Computed properties of MgGeSe2 (P-3m1)

The starting structure is a calculated one from the Alexandria database (agm003631885).

VASP relaxed the cell in r2SCAN, with PBE PAW potentials (Mg, Ge_d, Se), a 500 eV cutoff, Gaussian smearing of 0.02 eV. A copy was also relaxed with the hybrid HSE06 (VASP).

Computing times, on virtual CPUs of a shared Intel Xeon server
Method | k-points | One run
r2SCAN (VASP) | 8×8×4 | not given
SCAN (GPAW) | 8×8×4 | 94 s on 2 CPUs
HSE06 (VASP) | 5×5×3 | not given
N12-SX (VASP) | 5×5×3 | not given
One run is the wall time to compute the 4-atom cell from scratch, at fixed geometry with those k-points, plus any analysis of its bands, orbitals and charges, which differs between methods. Semilocal runs correct the energies, forces and stresses of HSE06 (VASP) and N12-SX (VASP) for a coarse k-mesh, and a single run's time leaves them out.

A mobility here is the drift mobility that phonons alone allow, with no impurities, defects or alloy disorder; a Hall mobility can be 0.6 to 2 times that. It is from the Boltzmann equation at the r2SCAN geometry, with bands fitted to a separate HSE06 run and spin–orbit coupling added. The phonons and couplings are PBEsol's, as the program for them takes no meta-GGA. The phonons are adjusted to match the speeds of sound and zone-centre vibrations of r2SCAN (VASP), and PBEsol's permittivity is lowered by a rule tuned to measured ones. In tests with r2SCAN the mobility was 0.7 to 1.2 times the highest measured one for the purest crystals (Si, Ge, GaAs and InP). Across 33 crystals this ratio was typically 1.3, as it was with PBEsol, and between 0.8 and 5 in four cases out of five. A change of under about 10% can be numerical. The HSE06 k-mesh is coarse, which can put its gap about 0.05 eV off.

The crystal is trigonal (P-3m1). Its primitive cell in POSCAR format:
MgGeSe2
1.0
3.9228 0 0
-1.9614 3.3972 0
0 0 6.5732
Mg Ge Se
1 1 2
Direct
0 0 0
0 0 0.5
0.3333 0.6667 0.2378
0.6667 0.3333 0.7622

At 0 K, r2SCAN finds no imaginary vibration at the zone centre.

Method | Band gap (eV) | Formation energy (eV/atom) | Volume per atom (Å³) | Electron mobility at 300 K (mean over directions), in cm²/(V s)
r2SCAN | 1.13 | −0.728 | 21.90 | 265.2
HSE06 | 1.37 | −0.714 | 21.83 | n/a

In r2SCAN the valence edge is mainly Se p and Ge s; the conduction edge is mainly Ge p and Se s. LDA in the program ABINIT disagrees on the band gap, giving 0.75 eV. PBEsol in the program Quantum ESPRESSO disagrees on the band gap, giving 0.75 eV.